Relaxed structures: GeSi2O6

A uniaxial stress strained GeSi2O6 along [001]. Positive strain is tensile. Indices refer to the conventional cell of the ordered crystal (C222). On the hexagonal axes of the simpler crystal in which Si and Ge aren't told apart, [001] is of the type <0001>. The atoms and the rest of the lattice relaxed, so that the only stress is the imposed one.

GeSi2O6 (C222), -0.75% uniaxial strain along [001], relaxed in PBEsol (Quantum ESPRESSO):
{"group": "C222", "cell": {"a": 5.157, "b": 9.079, "c": 5.624}, "sites": [["Ge", "2b", 0, 0.5, 0], ["O", "4h", 0, 0.2174, 0.5], ["O", "8l", 0.2083, 0.3953, 0.173], ["Si", "4k", 0.25, 0.25, 0.3355]]}

GeSi2O6 (C222), -1.5% uniaxial strain along [001], relaxed in PBEsol (Quantum ESPRESSO):
{"group": "C222", "cell": {"a": 5.171, "b": 9.114, "c": 5.582}, "sites": [["Ge", "2b", 0, 0.5, 0], ["O", "4h", 0, 0.2176, 0.5], ["O", "8l", 0.2084, 0.3952, 0.1725], ["Si", "4k", 0.25, 0.25, 0.3353]]}

GeSi2O6 (C222), -2.25% uniaxial strain along [001], relaxed in PBEsol (Quantum ESPRESSO):
{"group": "C222", "cell": {"a": 5.185, "b": 9.147, "c": 5.539}, "sites": [["Ge", "2b", 0, 0.5, 0], ["O", "4h", 0, 0.218, 0.5], ["O", "8l", 0.2087, 0.395, 0.1719], ["Si", "4k", 0.25, 0.25, 0.335]]}

GeSi2O6 (C222), -2.25% uniaxial strain along [001], other dimensions held, relaxed in PBEsol (Quantum ESPRESSO):
{"group": "C222", "cell": {"a": 5.143, "b": 9.045, "c": 5.539}, "sites": [["Ge", "2b", 0, 0.5, 0], ["O", "4h", 0, 0.2173, 0.5], ["O", "8l", 0.2122, 0.3963, 0.172], ["Si", "4k", 0.25, 0.25, 0.3347]]}
